Relaxed structures: Ca3Pt2Ge3

One point defect at a time was put into Ca3Pt2Ge3: Ca vacancy (9-fold site); C interstitial. The perfect cell has 32 atoms. Its lattice was held, and the atoms relaxed.

Ca3Pt2Ge3 (P21/m), relaxed in r2SCAN:
{"group": "P2_1/m", "cell": {"a": 4.365, "b": 14.53, "c": 5.738, "beta": 112.36}, "sites": [["Ca", "2e", 0.1316, 0.25, 0.7654], ["Ca", "4f", 0.4143, 0.1117, 0.329], ["Ge", "2e", 0.1682, 0.75, 0.8346], ["Ge", "4f", 0.1245, 0.0355, 0.75], ["Pt", "4f", 0.2978, 0.6001, 0.0942]]}

Ca3Pt2Ge3 (P21/m), relaxed in PBEsol:
{"group": "P2_1/m", "cell": {"a": 4.351, "b": 14.396, "c": 5.689, "beta": 112.48}, "sites": [["Ca", "2e", 0.1342, 0.75, 0.2664], ["Ca", "4f", 0.4156, 0.612, 0.8309], ["Ge", "2e", 0.1652, 0.25, 0.3321], ["Ge", "4f", 0.125, 0.5349, 0.2489], ["Pt", "4f", 0.2954, 0.0999, 0.5923]]}

A neutral Ca vacancy (9-fold site) in Ca3Pt2Ge3 (P21/m), 32-atom cell, relaxed in r2SCAN:
{"group": "Cm", "cell": {"a": 8.731, "b": 29.059, "c": 5.738, "beta": 112.36}, "sites": [["Ca", "2a", 0.3241, 0, 0.7407], ["Ca", "4b", 0.08, 0.1808, 0.8287], ["Ca", "4b", 0.0843, 0.3193, 0.8266], ["Ca", "4b", 0.1597, 0.0675, 0.163], ["Ca", "4b", 0.1722, 0.4324, 0.1659], ["Ca", "4b", 0.4405, 0.2497, 0.2639], ["Ge", "2a", 0.4534, 0.5, 0.4282], ["Ge", "2a", 0.4712, 0, 0.3426], ["Ge", "4b", 0.291, 0.2504, 0.6645], ["Ge", "4b", 0.3088, 0.3973, 0.7406], ["Ge", "4b", 0.3156, 0.1081, 0.7508], ["Ge", "4b", 0.4349, 0.1423, 0.2441], ["Ge", "4b", 0.438, 0.3567, 0.2496], ["Pt", "4b", 0.0172, 0.4239, 0.5797], ["Pt", "4b", 0.0286, 0.0769, 0.5925], ["Pt", "4b", 0.2246, 0.3257, 0.403], ["Pt", "4b", 0.2261, 0.1757, 0.4043]]}

A neutral Ca vacancy (9-fold site) in Ca3Pt2Ge3 (P21/m), 32-atom cell, relaxed in PBEsol:
{"group": "Cm", "cell": {"a": 8.701, "b": 28.793, "c": 5.689, "beta": 112.48}, "sites": [["Ca", "2a", 0.428, 0, 0.261], ["Ca", "4b", 0.0789, 0.068, 0.8371], ["Ca", "4b", 0.09, 0.4325, 0.8379], ["Ca", "4b", 0.1655, 0.1811, 0.1717], ["Ca", "4b", 0.1692, 0.3189, 0.1705], ["Ca", "4b", 0.3092, 0.2497, 0.7357], ["Ge", "2a", 0.2743, 0, 0.6554], ["Ge", "2a", 0.3031, 0.5, 0.566], ["Ge", "4b", 0.3132, 0.3566, 0.7561], ["Ge", "4b", 0.3153, 0.1422, 0.7574], ["Ge", "4b", 0.4336, 0.1086, 0.2475], ["Ge", "4b", 0.4408, 0.3964, 0.2581], ["Ge", "4b", 0.4583, 0.2504, 0.3336], ["Pt", "4b", 0.0233, 0.3244, 0.5944], ["Pt", "4b", 0.0245, 0.1742, 0.5948], ["Pt", "4b", 0.2214, 0.4224, 0.4103], ["Pt", "4b", 0.233, 0.0762, 0.4206]]}

A neutral C interstitial in Ca3Pt2Ge3 (P21/m), 32-atom cell, relaxed in r2SCAN:
33
Lattice="-2.1827 5.3066 0 6.5482 5.3066 0 4.3655 0 -14.5296" pbc="T T T"
Ge 6.571 6.815 -14.091
Ge 4.343 1.326 -13.964
Pt 6.528 2.2 -13.079
Pt 8.749 7.509 -13.03
Ca 4.374 4.437 -12.891
Ca 8.712 4.462 -12.923
Ge 2.177 3.583 -10.883
Ge 6.542 3.583 -10.911
Ca 6.543 6.76 -10.95
Ca 4.36 1.454 -10.845
Ca 4.347 4.462 -8.871
Ca 6.557 9.744 -8.904
Pt 4.383 7.509 -8.765
Pt 2.163 2.2 -8.716
Ge 6.526 6.632 -7.83
Ge 2.206 6.815 -7.703
Ge 2.182 4.041 -6.758
Ge 6.546 3.977 -6.798
Pt 6.545 8.473 -5.854
Ca 2.146 0.956 -5.736
Pt 4.377 3.253 -5.637
Ca 4.407 6.216 -5.611
C 4.377 3.601 -3.632
Ca 1.934 3.951 -3.632
Ge 2.125 6.873 -3.632
Ge 6.591 7.029 -3.632
Ca 4.642 9.292 -3.632
Ca 4.407 6.216 -1.653
Pt 4.377 3.253 -1.628
Ca -0.037 6.263 -1.529
Pt -0.003 3.166 -1.411
Ge 2.182 4.041 -0.507
Ge 4.364 9.283 -0.467

A neutral C interstitial in Ca3Pt2Ge3 (P21/m), 32-atom cell, relaxed in PBEsol:
33
Lattice="-2.1753 5.2566 0 6.526 5.2566 0 4.3507 0 -14.3963" pbc="T T T"
Ge 6.549 6.741 -13.979
Ge 4.327 1.298 -13.844
Pt 6.505 2.184 -12.965
Pt 8.716 7.435 -12.911
Ca 4.357 4.397 -12.773
Ca 8.684 4.422 -12.803
Ca 6.519 6.695 -10.853
Ge 2.168 3.555 -10.783
Ge 6.518 3.555 -10.812
Ca 4.343 1.438 -10.742
Ca 4.333 4.422 -8.791
Ca 6.532 9.653 -8.822
Pt 4.366 7.435 -8.683
Pt 2.154 2.184 -8.63
Ge 6.502 6.554 -7.751
Ge 2.198 6.741 -7.615
Ge 6.52 3.939 -6.737
Ge 2.182 4.004 -6.697
Pt 6.524 8.371 -5.809
Ca 2.145 0.937 -5.674
Pt 4.368 3.226 -5.573
Ca 4.384 6.152 -5.532
C 4.366 3.681 -3.599
Ca 1.932 3.911 -3.599
Ge 2.094 6.825 -3.599
Ge 6.583 6.95 -3.599
Ca 4.634 9.189 -3.599
Ca 4.384 6.152 -1.666
Pt 4.368 3.226 -1.625
Ca -0.03 6.194 -1.524
Pt -0.002 3.115 -1.39
Ge 2.182 4.004 -0.501
Ge 4.344 9.196 -0.461
